Relaxed structures: TaNb

Films of TaNb with (010) faces were cut to different thicknesses. Each has the bulk's composition, and bare surfaces. Indices refer to the conventional cell of the ordered crystal (Cmmm). On the cubic axes of the simpler crystal in which Nb and Ta aren't told apart, (010) is of the type {110}. The in-plane lattice was held at the bulk's, and all atoms relaxed.

The (010) surface of TaNb (Cmmm), 18.6 Å film, relaxed in PBEsol (GPAW):
16
Lattice="4.6249 0 0 0 3.2757 0 0 0 29.2409" pbc="T T F"
Ta 2.312 0 6.604
Nb 0 1.638 6.62
Nb 0 0 8.842
Ta 2.312 1.638 8.817
Ta 2.312 0 11.139
Nb 0 1.638 11.16
Nb 0 0 13.465
Ta 2.312 1.638 13.458
Ta 2.312 0 15.783
Nb 0 1.638 15.776
Nb 0 0 18.081
Ta 2.312 1.638 18.102
Ta 2.312 0 20.423
Nb 0 1.638 20.399
Nb 0 0 22.621
Ta 2.312 1.638 22.637
